Hf4CO (Pmm2)

This crystal was modelled from Hf4CN (I41md) by replacing N by O, then rearranging the C and O atoms into a pattern of space group Pmm2.

We optimised the atoms and lattice with plane-wave r2SCAN in our DFT code, keeping the symmetry. We then ran the hybrid HSE06 (our DFT code) on the result. For comparison we relaxed it with PBEsol (our DFT code).

Computing times, on virtual CPUs of a shared AMD EPYC server
Method | k-points | One run
r2SCAN (our DFT code) | 5×4×4 | 5.1 min on 4 CPUs
r2SCAN (VASP) | 5×4×4 | not given
PBEsol (our DFT code) | 5×4×4 | 3.2 min on 2 CPUs
MS-B86bl (VASP) | 5×4×4 | not given
r2SCAN (our DFT code, second run) | 5×4×4 | 3.5 min on 4 CPUs
HSE06 (our DFT code) | 5×4×4 | 6.5 min on 16 CPUs
One run is the wall time to compute the 24-atom cell from scratch, at fixed geometry with those k-points, plus any analysis of its bands, orbitals and charges, which differs between methods.

The formation energy's elemental references include diamond-cubic C. HSE06 tends to make a metal's bands too wide and its moments too large, so a GGA is often nearer to measurement. The density of states is a broadened average over interpolated bands, and can be 20% or more from the value at the Fermi level itself.

The crystal is orthorhombic (Pmm2). Its primitive cell in POSCAR format:
Hf4CO
1.0
0 0 6.5695
-7.5698 0 0
0 -7.612 0
C O Hf
4 4 16
Direct
0.4904 0 0
0.9911 0.5 0.5
0.2405 0.5 0
0.496 0.5 0.5
0.7422 0 0.5
0.9949 0 0
0.2437 0 0.5
0.7469 0.5 0
0.7393 0 0.7941
0.2434 0.5 0.2966
0.4929 0.7063 0
0.9933 0.2072 0.5
0.2434 0.5 0.7034
0.7393 0 0.2059
0.9933 0.7928 0.5
0.4929 0.2937 0
0.2455 0 0.7933
0.7436 0.5 0.2971
0.4925 0.2077 0.5
0.995 0.7066 0
0.7436 0.5 0.7029
0.2455 0 0.2067
0.4925 0.7923 0.5
0.995 0.2934 0

At 0 K, the machine-learned potential MACE-MPA-0 finds a vibration that is very soft or unstable. In r2SCAN another ordering, of space group I41md, lies 10 meV/atom lower.

Method | Formation energy (eV/atom) | Volume per atom (Å³) | Density of states within 0.4 eV of E_F (states/eV per atom)
r2SCAN | −1.299 | 15.77 | 0.41
HSE06 | n/a | n/a | 0.33
PBEsol | −1.240 | 15.47 | 0.45

It has no band gap in r2SCAN, and the states at the Fermi level are mainly Hf d. It has none in HSE06 either.